Relaxed structures: RbKH2

In RbKH2, one K atom in 7 was replaced by Na or Ba. All runs used one cell of 28 atoms, in which the atoms and the lattice relaxed.

Na substituting for K in RbKH2 (R-3m), 1 in 7, relaxed in PBE (GPAW):
{"group": "R-3", "cell": {"a": 10.839, "c": 20.145}, "sites": [["H", "6c", 0, 0, 0.2453], ["H", "18f", 0.0445, 0.8193, 0.4244], ["H", "18f", 0.0503, 0.8099, 0.9132], ["K", "18f", 0.051, 0.8088, 0.1662], ["Na", "3b", 0, 0, 0.5], ["Rb", "3a", 0, 0, 0], ["Rb", "18f", 0.0456, 0.8096, 0.6656]]}

Ba substituting for K in RbKH2 (R-3m), 1 in 7, spin-polarized, relaxed in PBE (GPAW):
{"group": "R-3", "cell": {"a": 10.981, "c": 20.408}, "sites": [["Ba", "3b", 0, 0, 0.5], ["H", "6c", 0, 0, 0.2439], ["H", "18f", 0.0456, 0.8175, 0.4246], ["H", "18f", 0.0474, 0.8076, 0.913], ["K", "18f", 0.044, 0.811, 0.166], ["Rb", "3a", 0, 0, 0], ["Rb", "18f", 0.0456, 0.806, 0.6691]]}
